Ta2SnPbS4 (P-6m2)

This crystal was derived from TaSnS2 (P63/mmc) by making a 2 + 2 superlattice of Sn and Pb (0001) planes.

We optimised the atoms and lattice with plane-wave PBEsol in GPAW, keeping the symmetry. For comparison we relaxed it with the machine-learned potential PET-MAD-S 1.6.

Computing times, on virtual CPUs of a shared server
Method | k-points | One run
PBEsol (GPAW) | 12×12×1 | 2.3 min on 8 CPUs
PET-MAD-S 1.6 | n/a | under 1 s on 1 CPU
One run is the wall time to compute the 16-atom cell from scratch, at fixed geometry with those k-points, plus any analysis of its bands, orbitals and charges, which differs between methods.

The density of states is a broadened average over interpolated bands, and can be 20% or more from the value at the Fermi level itself. The orbitals' densities at the program's own Fermi level add up to more than the PBEsol density of states. Two such values in three are over 10% too low, and some by half. The formation energy's elemental references include the S8 molecule.

The crystal is hexagonal (P-6m2). Its primitive cell in extended XYZ format, in Å:
16
Lattice="3.3048 0 0 -1.6524 2.862 0 0 0 35.1859" pbc="T T T"
S 0 0 5.951
S 0 0 23.546
S 0 0 14.859
S 0 0 32.23
S 0 0 2.846
S 0 0 20.436
S 0 0 11.752
S 0 0 29.123
Pb 0 0 35.137
Pb 0 0 8.846
Sn 0 0 17.641
Sn 0 0 26.341
Ta 0 1.908 13.305
Ta 0 1.908 30.677
Ta 1.652 0.954 4.398
Ta 1.652 0.954 21.991

Method | Formation energy (eV/atom) | Volume per atom (Å³) | Density of states within 0.4 eV of E_F (states/eV per atom)
PBEsol | −0.950 | 20.80 | 0.31
PET-MAD-S 1.6 | −1.005 | 21.58 | n/a

It has no band gap in PBEsol.

At 0 K, PET-MAD-S 1.6 finds a vibration that is very soft or unstable.